Relaxed structures: SnGe2Si3N8

Hydrostatic pressure was applied to SnGe2Si3N8. The atoms and the lattice relaxed at each pressure.

SnGe2Si3N8 (Pm), relaxed in r2SCAN:
{"group": "Pm", "cell": {"a": 7.869, "b": 3.046, "c": 7.974, "beta": 118.74}, "sites": [["Ge", "1a", 0.8377, 0, 0.2305], ["Ge", "1b", 0.1614, 0.5, 0.751], ["N", "1a", 0.0152, 0, 0.6809], ["N", "1a", 0.3035, 0, 0.3652], ["N", "1a", 0.6656, 0, 0.9606], ["N", "1a", 0.6864, 0, 0.3496], ["N", "1b", 0.2923, 0.5, 0.0053], ["N", "1b", 0.344, 0.5, 0.6712], ["N", "1b", 0.7028, 0.5, 0.6698], ["N", "1b", 0.9867, 0.5, 0.3012], ["Si", "1a", 0.7678, 0, 0.5942], ["Si", "1b", 0.2397, 0.5, 0.4243], ["Si", "1b", 0.5956, 0.5, 0.8219], ["Sn", "1a", 0.4015, 0, 0.1742]]}

SnGe2Si3N8 (Pm), relaxed in PBEsol:
{"group": "Pm", "cell": {"a": 7.844, "b": 3.048, "c": 7.968, "beta": 118.42}, "sites": [["Ge", "1a", 0.8426, 0, 0.2326], ["Ge", "1b", 0.1579, 0.5, 0.7488], ["N", "1a", 0.0117, 0, 0.6737], ["N", "1a", 0.3139, 0, 0.3711], ["N", "1a", 0.6656, 0, 0.9635], ["N", "1a", 0.6856, 0, 0.347], ["N", "1b", 0.2739, 0.5, 0.0042], ["N", "1b", 0.3457, 0.5, 0.6744], ["N", "1b", 0.7026, 0.5, 0.6706], ["N", "1b", 0.9923, 0.5, 0.3012], ["Si", "1a", 0.7639, 0, 0.5916], ["Si", "1b", 0.2465, 0.5, 0.4274], ["Si", "1b", 0.5967, 0.5, 0.8245], ["Sn", "1a", 0.401, 0, 0.1694]]}

SnGe2Si3N8 (Pm), at 5 GPa, relaxed in r2SCAN:
{"group": "Pm", "cell": {"a": 7.746, "b": 3.022, "c": 7.878, "beta": 118.12}, "sites": [["Ge", "1a", 0.8446, 0, 0.232], ["Ge", "1b", 0.1564, 0.5, 0.7491], ["N", "1a", 0.011, 0, 0.6706], ["N", "1a", 0.3178, 0, 0.3745], ["N", "1a", 0.6658, 0, 0.9641], ["N", "1a", 0.6855, 0, 0.3454], ["N", "1b", 0.2652, 0.5, 0.0044], ["N", "1b", 0.3465, 0.5, 0.6766], ["N", "1b", 0.7032, 0.5, 0.6704], ["N", "1b", 0.9942, 0.5, 0.3001], ["Si", "1a", 0.7634, 0, 0.5903], ["Si", "1b", 0.2487, 0.5, 0.4294], ["Si", "1b", 0.5974, 0.5, 0.825], ["Sn", "1a", 0.4003, 0, 0.1679]]}

SnGe2Si3N8 (Pm), at 5 GPa, relaxed in PBEsol:
{"group": "Pm", "cell": {"a": 7.713, "b": 3.023, "c": 7.865, "beta": 117.84}, "sites": [["Ge", "1a", 0.8493, 0, 0.2346], ["Ge", "1b", 0.1525, 0.5, 0.747], ["N", "1a", 0.0072, 0, 0.6639], ["N", "1a", 0.3283, 0, 0.3795], ["N", "1a", 0.6658, 0, 0.9673], ["N", "1a", 0.6843, 0, 0.343], ["N", "1b", 0.251, 0.5, 0.0033], ["N", "1b", 0.3475, 0.5, 0.6793], ["N", "1b", 0.7031, 0.5, 0.672], ["N", "1b", 0.9999, 0.5, 0.2999], ["Si", "1a", 0.7583, 0, 0.5877], ["Si", "1b", 0.2554, 0.5, 0.4321], ["Si", "1b", 0.5983, 0.5, 0.8282], ["Sn", "1a", 0.3993, 0, 0.1622]]}

SnGe2Si3N8 (Pm), at 10 GPa, relaxed in r2SCAN:
{"group": "Pm", "cell": {"a": 7.635, "b": 3.0, "c": 7.79, "beta": 117.64}, "sites": [["Ge", "1a", 0.8499, 0, 0.2334], ["Ge", "1b", 0.1518, 0.5, 0.7478], ["N", "1a", 0.0074, 0, 0.6627], ["N", "1a", 0.3292, 0, 0.3814], ["N", "1a", 0.6664, 0, 0.967], ["N", "1a", 0.6842, 0, 0.3419], ["N", "1b", 0.0003, 0.5, 0.2991], ["N", "1b", 0.2473, 0.5, 0.0038], ["N", "1b", 0.3479, 0.5, 0.6809], ["N", "1b", 0.7037, 0.5, 0.6715], ["Si", "1a", 0.7588, 0, 0.5869], ["Si", "1b", 0.2558, 0.5, 0.4334], ["Si", "1b", 0.5989, 0.5, 0.8281], ["Sn", "1a", 0.3985, 0, 0.162]]}

SnGe2Si3N8 (Pm), at 10 GPa, relaxed in PBEsol:
{"group": "Pm", "cell": {"a": 7.585, "b": 3.001, "c": 7.776, "beta": 117.38}, "sites": [["Ge", "1a", 0.8551, 0, 0.2366], ["Ge", "1b", 0.1468, 0.5, 0.7454], ["N", "1a", 0.0026, 0, 0.6548], ["N", "1a", 0.3413, 0, 0.3869], ["N", "1a", 0.6667, 0, 0.9707], ["N", "1a", 0.6825, 0, 0.339], ["N", "1b", 0.0067, 0.5, 0.2985], ["N", "1b", 0.2341, 0.5, 0.0024], ["N", "1b", 0.3487, 0.5, 0.6839], ["N", "1b", 0.7041, 0.5, 0.674], ["Si", "1a", 0.7517, 0, 0.5835], ["Si", "1b", 0.2633, 0.5, 0.4369], ["Si", "1b", 0.6, 0.5, 0.8322], ["Sn", "1a", 0.3965, 0, 0.1553]]}

SnGe2Si3N8 (Pm), at 15 GPa, relaxed in r2SCAN:
{"group": "Pm", "cell": {"a": 7.524, "b": 2.981, "c": 7.715, "beta": 117.25}, "sites": [["Ge", "1a", 0.8548, 0, 0.2349], ["Ge", "1b", 0.1471, 0.5, 0.7467], ["N", "1a", 0.0039, 0, 0.6549], ["N", "1a", 0.3397, 0, 0.3877], ["N", "1a", 0.6678, 0, 0.9696], ["N", "1a", 0.6823, 0, 0.3382], ["N", "1b", 0.0061, 0.5, 0.2983], ["N", "1b", 0.2325, 0.5, 0.0032], ["N", "1b", 0.3492, 0.5, 0.6852], ["N", "1b", 0.7045, 0.5, 0.6726], ["Si", "1a", 0.7534, 0, 0.5831], ["Si", "1b", 0.2624, 0.5, 0.4378], ["Si", "1b", 0.6009, 0.5, 0.8314], ["Sn", "1a", 0.3955, 0, 0.1564]]}

SnGe2Si3N8 (Pm), at 15 GPa, relaxed in PBEsol:
{"group": "Pm", "cell": {"a": 7.406, "b": 2.983, "c": 7.724, "beta": 117.08}, "sites": [["Ge", "1a", 0.8626, 0, 0.2395], ["Ge", "1b", 0.1377, 0.5, 0.7429], ["N", "1a", 0.3592, 0, 0.3986], ["N", "1a", 0.6744, 0, 0.9744], ["N", "1a", 0.6778, 0, 0.3312], ["N", "1a", 0.9957, 0, 0.6415], ["N", "1b", 0.0166, 0.5, 0.299], ["N", "1b", 0.2121, 0.5, 0.9997], ["N", "1b", 0.3515, 0.5, 0.692], ["N", "1b", 0.7054, 0.5, 0.6746], ["Si", "1a", 0.7384, 0, 0.574], ["Si", "1b", 0.2749, 0.5, 0.447], ["Si", "1b", 0.6066, 0.5, 0.8381], ["Sn", "1a", 0.3871, 0, 0.1475]]}
